Relaxed structures: W3MoS4Te4

Biaxial strain was applied to W3MoS4Te4 in the (0001) plane. Positive strain is tensile. Indices refer to the conventional cell of the ordered crystal (P3m1). The atoms and the rest of the lattice relaxed, so that the only stress is the imposed one.

W3MoS4Te4 (P3m1), relaxed in r2SCAN+D3(BJ) (our DFT code):
{"group": "P3m1", "cell": {"a": 3.339, "c": 26.624}, "sites": [["Mo", "1a", 0, 0, 0.8567], ["S", "1a", 0, 0, 0.1877], ["S", "1a", 0, 0, 0.5739], ["S", "1a", 0, 0, 0.6871], ["S", "1c", "2/3", "1/3", 0.8015], ["Te", "1a", 0, 0, 0.061], ["Te", "1c", "2/3", "1/3", 0.3099], ["Te", "1c", "2/3", "1/3", 0.4511], ["Te", "1c", "2/3", "1/3", 0.9278], ["W", "1a", 0, 0, 0.3805], ["W", "1c", "2/3", "1/3", 0.1323], ["W", "1c", "2/3", "1/3", 0.6305]]}

W3MoS4Te4 (P3m1), relaxed in rVV10 (our DFT code):
{"group": "P3m1", "cell": {"a": 3.394, "c": 26.833}, "sites": [["Mo", "1a", 0, 0, 0.8558], ["S", "1a", 0, 0, 0.1883], ["S", "1a", 0, 0, 0.5737], ["S", "1a", 0, 0, 0.6876], ["S", "1c", "2/3", "1/3", 0.8004], ["Te", "1a", 0, 0, 0.0605], ["Te", "1c", "2/3", "1/3", 0.3095], ["Te", "1c", "2/3", "1/3", 0.4523], ["Te", "1c", "2/3", "1/3", 0.9276], ["W", "1a", 0, 0, 0.3809], ["W", "1c", "2/3", "1/3", 0.1326], ["W", "1c", "2/3", "1/3", 0.6307]]}

W3MoS4Te4 (P3m1), relaxed in LDA (GPAW):
{"group": "P3m1", "cell": {"a": 3.284, "c": 25.967}, "sites": [["Mo", "1a", 0, 0, 0.8571], ["S", "1a", 0, 0, 0.1889], ["S", "1a", 0, 0, 0.5723], ["S", "1a", 0, 0, 0.6882], ["S", "1c", "2/3", "1/3", 0.8007], ["Te", "1a", 0, 0, 0.059], ["Te", "1c", "2/3", "1/3", 0.3082], ["Te", "1c", "2/3", "1/3", 0.4529], ["Te", "1c", "2/3", "1/3", 0.9298], ["W", "1a", 0, 0, 0.3805], ["W", "1c", "2/3", "1/3", 0.1321], ["W", "1c", "2/3", "1/3", 0.6303]]}

W3MoS4Te4 (P3m1), -1% biaxial strain in the (0001) plane, relaxed in r2SCAN+D3(BJ) (our DFT code):
{"group": "P3m1", "cell": {"a": 3.305, "c": 26.742}, "sites": [["Mo", "1a", 0, 0, 0.8567], ["S", "1a", 0, 0, 0.1879], ["S", "1a", 0, 0, 0.5738], ["S", "1a", 0, 0, 0.6873], ["S", "1c", "2/3", "1/3", 0.8013], ["Te", "1a", 0, 0, 0.0607], ["Te", "1c", "2/3", "1/3", 0.3097], ["Te", "1c", "2/3", "1/3", 0.4514], ["Te", "1c", "2/3", "1/3", 0.928], ["W", "1a", 0, 0, 0.3805], ["W", "1c", "2/3", "1/3", 0.1322], ["W", "1c", "2/3", "1/3", 0.6306]]}

W3MoS4Te4 (P3m1), -1% biaxial strain in the (0001) plane, relaxed in rVV10 (our DFT code):
{"group": "P3m1", "cell": {"a": 3.36, "c": 26.969}, "sites": [["Mo", "1a", 0, 0, 0.8557], ["S", "1a", 0, 0, 0.1884], ["S", "1a", 0, 0, 0.5738], ["S", "1a", 0, 0, 0.6878], ["S", "1c", "2/3", "1/3", 0.8002], ["Te", "1a", 0, 0, 0.0603], ["Te", "1c", "2/3", "1/3", 0.3093], ["Te", "1c", "2/3", "1/3", 0.4525], ["Te", "1c", "2/3", "1/3", 0.9278], ["W", "1a", 0, 0, 0.3809], ["W", "1c", "2/3", "1/3", 0.1325], ["W", "1c", "2/3", "1/3", 0.6308]]}

W3MoS4Te4 (P3m1), -2% biaxial strain in the (0001) plane, relaxed in r2SCAN+D3(BJ) (our DFT code):
{"group": "P3m1", "cell": {"a": 3.272, "c": 26.851}, "sites": [["Mo", "1a", 0, 0, 0.8566], ["S", "1a", 0, 0, 0.188], ["S", "1a", 0, 0, 0.5737], ["S", "1a", 0, 0, 0.6875], ["S", "1c", "2/3", "1/3", 0.8011], ["Te", "1a", 0, 0, 0.0604], ["Te", "1c", "2/3", "1/3", 0.3094], ["Te", "1c", "2/3", "1/3", 0.4517], ["Te", "1c", "2/3", "1/3", 0.9282], ["W", "1a", 0, 0, 0.3806], ["W", "1c", "2/3", "1/3", 0.1322], ["W", "1c", "2/3", "1/3", 0.6306]]}

W3MoS4Te4 (P3m1), -2% biaxial strain in the (0001) plane, relaxed in rVV10 (our DFT code):
{"group": "P3m1", "cell": {"a": 3.326, "c": 27.107}, "sites": [["Mo", "1a", 0, 0, 0.8557], ["S", "1a", 0, 0, 0.1886], ["S", "1a", 0, 0, 0.5737], ["S", "1a", 0, 0, 0.688], ["S", "1c", "2/3", "1/3", 0.8], ["Te", "1a", 0, 0, 0.0601], ["Te", "1c", "2/3", "1/3", 0.3091], ["Te", "1c", "2/3", "1/3", 0.4528], ["Te", "1c", "2/3", "1/3", 0.9279], ["W", "1a", 0, 0, 0.381], ["W", "1c", "2/3", "1/3", 0.1325], ["W", "1c", "2/3", "1/3", 0.6308]]}

W3MoS4Te4 (P3m1), -3% biaxial strain in the (0001) plane, relaxed in r2SCAN+D3(BJ) (our DFT code):
{"group": "P3m1", "cell": {"a": 3.238, "c": 26.965}, "sites": [["Mo", "1a", 0, 0, 0.8566], ["S", "1a", 0, 0, 0.1882], ["S", "1a", 0, 0, 0.5736], ["S", "1a", 0, 0, 0.6877], ["S", "1c", "2/3", "1/3", 0.8009], ["Te", "1a", 0, 0, 0.0601], ["Te", "1c", "2/3", "1/3", 0.3091], ["Te", "1c", "2/3", "1/3", 0.452], ["Te", "1c", "2/3", "1/3", 0.9285], ["W", "1a", 0, 0, 0.3806], ["W", "1c", "2/3", "1/3", 0.1322], ["W", "1c", "2/3", "1/3", 0.6306]]}

W3MoS4Te4 (P3m1), -3% biaxial strain in the (0001) plane, relaxed in rVV10 (our DFT code):
{"group": "P3m1", "cell": {"a": 3.292, "c": 27.241}, "sites": [["Mo", "1a", 0, 0, 0.8556], ["S", "1a", 0, 0, 0.1888], ["S", "1a", 0, 0, 0.5736], ["S", "1a", 0, 0, 0.6881], ["S", "1c", "2/3", "1/3", 0.7998], ["Te", "1a", 0, 0, 0.0598], ["Te", "1c", "2/3", "1/3", 0.3089], ["Te", "1c", "2/3", "1/3", 0.453], ["Te", "1c", "2/3", "1/3", 0.928], ["W", "1a", 0, 0, 0.381], ["W", "1c", "2/3", "1/3", 0.1325], ["W", "1c", "2/3", "1/3", 0.6309]]}

W3MoS4Te4 (P3m1), -3% biaxial strain in the (0001) plane, relaxed in LDA (GPAW):
{"group": "P3m1", "cell": {"a": 3.185, "c": 26.324}, "sites": [["Mo", "1a", 0, 0, 0.8568], ["S", "1a", 0, 0, 0.1897], ["S", "1a", 0, 0, 0.572], ["S", "1a", 0, 0, 0.6889], ["S", "1c", "2/3", "1/3", 0.7998], ["Te", "1a", 0, 0, 0.0583], ["Te", "1c", "2/3", "1/3", 0.3074], ["Te", "1c", "2/3", "1/3", 0.4537], ["Te", "1c", "2/3", "1/3", 0.9302], ["W", "1a", 0, 0, 0.3806], ["W", "1c", "2/3", "1/3", 0.1322], ["W", "1c", "2/3", "1/3", 0.6305]]}

W3MoS4Te4 (P3m1), -3% biaxial strain in the (0001) plane, other dimensions held, relaxed in r2SCAN+D3(BJ) (our DFT code):
{"group": "P3m1", "cell": {"a": 3.238, "c": 26.63}, "sites": [["Mo", "1a", 0, 0, 0.8565], ["S", "1a", 0, 0, 0.1888], ["S", "1a", 0, 0, 0.573], ["S", "1a", 0, 0, 0.6884], ["S", "1c", "2/3", "1/3", 0.8001], ["Te", "1a", 0, 0, 0.0593], ["Te", "1c", "2/3", "1/3", 0.3084], ["Te", "1c", "2/3", "1/3", 0.4528], ["Te", "1c", "2/3", "1/3", 0.9292], ["W", "1a", 0, 0, 0.3806], ["W", "1c", "2/3", "1/3", 0.1321], ["W", "1c", "2/3", "1/3", 0.6307]]}

W3MoS4Te4 (P3m1), -3% biaxial strain in the (0001) plane, other dimensions held, relaxed in rVV10 (our DFT code):
{"group": "P3m1", "cell": {"a": 3.292, "c": 26.838}, "sites": [["Mo", "1a", 0, 0, 0.8555], ["S", "1a", 0, 0, 0.1894], ["S", "1a", 0, 0, 0.5729], ["S", "1a", 0, 0, 0.689], ["S", "1c", "2/3", "1/3", 0.7989], ["Te", "1a", 0, 0, 0.0588], ["Te", "1c", "2/3", "1/3", 0.308], ["Te", "1c", "2/3", "1/3", 0.4541], ["Te", "1c", "2/3", "1/3", 0.9289], ["W", "1a", 0, 0, 0.3811], ["W", "1c", "2/3", "1/3", 0.1324], ["W", "1c", "2/3", "1/3", 0.6309]]}
